Relaxed structures: VRh3

In VRh3, one V atom in 8 was replaced by Ce or Er. All runs used one cell of 32 atoms, in which the atoms and the lattice relaxed.

Ce substituting for V in VRh3 (Pm-3m), 1 in 8, relaxed in r2SCAN (VASP):
{"group": "Pm-3m", "cell": {"a": 7.624}, "sites": [["Ce", "1a", 0, 0, 0], ["Rh", "12i", 0, 0.2593, 0.2593], ["Rh", "12j", 0.2524, 0.2524, 0.5], ["V", "1b", 0.5, 0.5, 0.5], ["V", "3c", 0, 0.5, 0.5], ["V", "3d", 0, 0, 0.5]]}

Ce substituting for V in VRh3 (Pm-3m), 1 in 8, relaxed in PBEsol (VASP):
{"group": "Pm-3m", "cell": {"a": 7.574}, "sites": [["Ce", "1a", 0, 0, 0], ["Rh", "12i", 0, 0.2588, 0.2588], ["Rh", "12j", 0.2524, 0.2524, 0.5], ["V", "1b", 0.5, 0.5, 0.5], ["V", "3c", 0, 0.5, 0.5], ["V", "3d", 0, 0, 0.5]]}
